Relaxed structures: Pt2AgCuAl4

In Pt2AgCuAl4, one Al atom in 16 (site 4 of 4) was replaced by Ge or Cd. All runs used one cell of 32 atoms, in which the atoms and the lattice relaxed.

Pt2AgCuAl4 (Pmm2), relaxed in PBEsol (VASP):
{"group": "Pmm2", "cell": {"a": 3.843, "b": 3.872, "c": 7.878}, "sites": [["Ag", "1a", 0, 0, 0.0259], ["Al", "1b", 0, 0.5, 0.2638], ["Al", "1b", 0, 0.5, 0.7139], ["Al", "1c", 0.5, 0, 0.2753], ["Al", "1d", 0.5, 0.5, 0.9754], ["Cu", "1a", 0, 0, 0.5087], ["Pt", "1c", 0.5, 0, 0.7581], ["Pt", "1d", 0.5, 0.5, 0.4787]]}

Ge substituting for Al (site 4 of 4) in Pt2AgCuAl4 (Pmm2), 1 in 16, relaxed in r2SCAN (VASP):
{"group": "Fmm2", "cell": {"a": 7.799, "b": 15.378, "c": 15.859}, "sites": [["Ag", "8b", 0.25, 0.25, 0.266], ["Ag", "8d", 0.23, 0, 0.7596], ["Al", "4a", 0, 0, 0.108], ["Al", "4a", 0, 0, 0.6092], ["Al", "4a", 0, 0, 0.8844], ["Al", "8c", 0, 0.127, 0.2362], ["Al", "8c", 0, 0.1294, 0.7377], ["Al", "8c", 0, 0.2487, 0.6041], ["Al", "8c", 0, 0.2492, 0.3833], ["Al", "16e", 0.2498, 0.1237, 0.3888], ["Cu", "8b", 0.25, 0.25, 0.0027], ["Cu", "8d", 0.2488, 0, 0.007], ["Ge", "4a", 0, 0, 0.3703], ["Pt", "8c", 0, 0.1244, 0.4904], ["Pt", "8c", 0, 0.1253, 0.9894], ["Pt", "16e", 0.2483, 0.1266, 0.13]]}

Ge substituting for Al (site 4 of 4) in Pt2AgCuAl4 (Pmm2), 1 in 16, relaxed in PBEsol (VASP):
{"group": "Fmm2", "cell": {"a": 7.775, "b": 15.357, "c": 15.802}, "sites": [["Ag", "8b", 0.25, 0.25, 0.2352], ["Ag", "8d", 0.2312, 0, 0.7408], ["Al", "4a", 0, 0, 0.3922], ["Al", "4a", 0, 0, 0.6157], ["Al", "4a", 0, 0, 0.8914], ["Al", "8c", 0, 0.1263, 0.2633], ["Al", "8c", 0, 0.1289, 0.7623], ["Al", "8c", 0, 0.2491, 0.8951], ["Al", "8c", 0, 0.2492, 0.1172], ["Al", "16e", 0.2497, 0.1239, 0.1113], ["Cu", "8b", 0.25, 0.25, 0.4964], ["Cu", "8d", 0.2489, 0, 0.4933], ["Ge", "4a", 0, 0, 0.1285], ["Pt", "8c", 0, 0.1251, 0.0088], ["Pt", "8c", 0, 0.1255, 0.5101], ["Pt", "16e", 0.2485, 0.1261, 0.3706]]}

Cd substituting for Al (site 4 of 4) in Pt2AgCuAl4 (Pmm2), 1 in 16, relaxed in r2SCAN (VASP):
{"group": "Fmm2", "cell": {"a": 7.755, "b": 15.5, "c": 15.912}, "sites": [["Ag", "8b", 0.25, 0.25, 0.2349], ["Ag", "8d", 0.2277, 0, 0.7414], ["Al", "4a", 0, 0, 0.3935], ["Al", "4a", 0, 0, 0.6151], ["Al", "4a", 0, 0, 0.8933], ["Al", "8c", 0, 0.1249, 0.2636], ["Al", "8c", 0, 0.129, 0.7643], ["Al", "8c", 0, 0.2489, 0.3939], ["Al", "8c", 0, 0.2499, 0.1167], ["Al", "16e", 0.2489, 0.1253, 0.1102], ["Cd", "4a", 0, 0, 0.1294], ["Cu", "8b", 0.25, 0.25, 0.4956], ["Cu", "8d", 0.2478, 0, 0.9948], ["Pt", "8c", 0, 0.1245, 0.5112], ["Pt", "8c", 0, 0.1293, 0.007], ["Pt", "16e", 0.247, 0.1263, 0.3702]]}

Cd substituting for Al (site 4 of 4) in Pt2AgCuAl4 (Pmm2), 1 in 16, relaxed in PBEsol (VASP):
{"group": "Fmm2", "cell": {"a": 7.733, "b": 15.457, "c": 15.862}, "sites": [["Ag", "8b", 0.25, 0.25, 0.2356], ["Ag", "8d", 0.2292, 0, 0.7421], ["Al", "4a", 0, 0, 0.3934], ["Al", "4a", 0, 0, 0.6158], ["Al", "4a", 0, 0, 0.8932], ["Al", "8c", 0, 0.1247, 0.2632], ["Al", "8c", 0, 0.1288, 0.7638], ["Al", "8c", 0, 0.2488, 0.3937], ["Al", "8c", 0, 0.2499, 0.6169], ["Al", "16e", 0.2483, 0.125, 0.1103], ["Cd", "4a", 0, 0, 0.129], ["Cu", "8b", 0.25, 0.25, 0.4953], ["Cu", "8d", 0.2479, 0, 0.9945], ["Pt", "8c", 0, 0.1244, 0.5107], ["Pt", "8c", 0, 0.1292, 0.0064], ["Pt", "16e", 0.2472, 0.1263, 0.3707]]}
